Relaxed structures: Cd2SSe

Films of Cd2SSe with (110) faces were cut to different thicknesses. Each has the bulk's composition, and bare surfaces. The in-plane lattice was held at the bulk's, and all atoms relaxed.

The (110) surface of Cd2SSe (I-42d), 4.2 Å film, relaxed in HSE06:
8
Lattice="7.3608 0.0001 0 -2.444 6.9433 0 0 0 15.2305" pbc="T T F"
Se 2.633 3.344 6.271
S -2.257 6.814 6.484
Cd 4.746 4.483 7.247
Cd 2.261 0.981 7.269
Cd 5.968 1.012 7.984
Cd 1.039 4.452 7.961
S -1.035 3.343 8.746
Se 1.411 6.816 8.96

The (110) surface of Cd2SSe (I-42d), 4.2 Å film, relaxed in PBEsol:
8
Lattice="7.2849 0 0 -2.4189 6.8716 0 0 0 15.2305" pbc="T T F"
Se 2.609 3.308 6.261
S -2.235 6.744 6.465
Cd 2.236 0.971 7.289
Cd 4.696 4.439 7.267
Cd 1.026 4.406 7.942
Cd 5.906 1.003 7.964
S -1.025 3.308 8.766
Se 1.399 6.744 8.97

The (110) surface of Cd2SSe (I-42d), 4.2 Å film, relaxed in r2SCAN:
8
Lattice="7.3507 -0.001 0 -2.4417 6.9333 0 0 0 15.2305" pbc="T T F"
Se 2.633 3.336 6.262
S -2.252 6.802 6.471
Cd 2.254 0.982 7.286
Cd 4.735 4.478 7.263
Cd 1.033 4.449 7.945
Cd 5.956 1.011 7.967
S -1.031 3.335 8.759
Se 1.412 6.803 8.968

The (110) surface of Cd2SSe (I-42d), 6.3 Å film, relaxed in HSE06:
12
Lattice="7.3608 0.0001 0 -2.444 6.9433 0 0 0 17.3356" pbc="T T F"
Se 2.467 3.485 6.316
S -2.401 6.899 6.514
Cd 2.248 0.988 6.886
Cd 4.763 4.474 6.954
Cd 6.342 0.794 8.676
S -1.093 3.38 8.668
Cd 1.371 4.169 8.66
Se 1.38 6.842 8.668
Cd 2.273 1.023 10.449
Cd 4.736 4.437 10.382
S 2.515 3.446 10.821
Se 4.907 6.931 11.02

The (110) surface of Cd2SSe (I-42d), 6.3 Å film, relaxed in PBEsol:
12
Lattice="7.2849 0 0 -2.4189 6.8716 0 0 0 17.3356" pbc="T T F"
Se 2.435 3.456 6.321
S -2.389 6.834 6.504
Cd 2.212 0.986 6.942
Cd 4.704 4.436 7.008
Cd 6.302 0.771 8.674
S -1.063 3.332 8.668
Cd 1.379 4.107 8.662
Se 1.385 6.757 8.668
Cd 4.676 4.397 10.328
Cd 2.238 1.022 10.394
S 2.478 3.42 10.831
Se 4.847 6.863 11.015

The (110) surface of Cd2SSe (I-42d), 6.3 Å film, relaxed in r2SCAN:
12
Lattice="7.3507 -0.001 0 -2.4417 6.9333 0 0 0 17.3356" pbc="T T F"
Se 2.46 3.481 6.307
S -2.405 6.892 6.507
Cd 2.239 0.992 6.909
Cd 4.747 4.471 6.976
Cd 6.347 0.784 8.68
S -1.082 3.369 8.668
Cd 1.381 4.153 8.656
Se 1.387 6.824 8.668
Cd 2.262 1.025 10.427
Cd 4.723 4.436 10.36
S 2.506 3.445 10.829
Se 4.896 6.922 11.029

The (110) surface of Cd2SSe (I-42d), 8.4 Å film, relaxed in HSE06:
16
Lattice="7.3608 0.0001 0 -2.444 6.9433 0 0 0 19.4407" pbc="T T F"
Se 2.485 3.469 6.315
S -2.394 6.894 6.409
Cd 2.205 0.997 7.001
Cd 4.723 4.525 7.078
Cd 6.236 0.867 8.427
Cd 1.308 4.213 8.539
S -1.13 3.408 8.734
Se 1.333 6.872 8.763
S 2.55 3.408 10.706
Se -2.347 6.872 10.677
Cd 4.988 4.213 10.902
Cd 2.555 0.867 11.013
Cd 5.885 0.997 12.44
Cd 1.043 4.525 12.363
S 1.287 6.894 13.032
Se -1.195 3.469 13.126

The (110) surface of Cd2SSe (I-42d), 8.4 Å film, relaxed in PBEsol:
16
Lattice="7.2849 0 0 -2.4189 6.8716 0 0 0 19.4407" pbc="T T F"
Se 2.456 3.436 6.331
S -2.372 6.825 6.407
Cd 2.165 0.996 7.078
Cd 4.659 4.492 7.145
Cd 6.181 0.854 8.422
Cd 1.303 4.159 8.548
S -1.11 3.366 8.753
Se 1.33 6.793 8.796
Se -2.312 6.793 10.644
S 2.532 3.366 10.687
Cd 4.946 4.159 10.893
Cd 2.539 0.854 11.019
Cd 1.016 4.492 12.295
Cd 5.807 0.996 12.362
S 1.27 6.825 13.034
Se -1.186 3.436 13.11

The (110) surface of Cd2SSe (I-42d), 8.4 Å film, relaxed in r2SCAN:
16
Lattice="7.3507 -0.001 0 -2.4417 6.9333 0 0 0 19.4407" pbc="T T F"
Se 2.482 3.463 6.31
S -2.393 6.885 6.395
Cd 2.191 1.002 7.037
Cd 4.704 4.527 7.109
Cd 6.231 0.863 8.418
Cd 1.311 4.201 8.535
S -1.124 3.399 8.744
Se 1.337 6.856 8.778
S 2.552 3.399 10.697
Se -2.339 6.857 10.662
Cd 4.987 4.2 10.906
Cd 2.556 0.863 11.023
Cd 1.029 4.528 12.331
Cd 5.866 1.001 12.404
S 1.283 6.885 13.046
Se -1.194 3.463 13.13

The (110) surface of Cd2SSe (I-42d), 8.4 Å film, relaxed in r2SCAN+D4:
16
Lattice="7.3224 -0.0009 0 -2.4322 6.9066 0 0 0 19.4407" pbc="T T F"
Se 2.469 3.451 6.308
S -2.386 6.861 6.391
Cd 2.184 0.997 7.046
Cd 4.687 4.509 7.117
Cd 6.208 0.859 8.414
Cd 1.308 4.183 8.534
S -1.119 3.386 8.751
Se 1.332 6.83 8.788
S 2.542 3.386 10.69
Se -2.329 6.83 10.652
Cd 4.969 4.183 10.907
Cd 2.547 0.86 11.027
Cd 1.025 4.51 12.324
Cd 5.846 0.996 12.395
S 1.275 6.86 13.05
Se -1.192 3.452 13.133
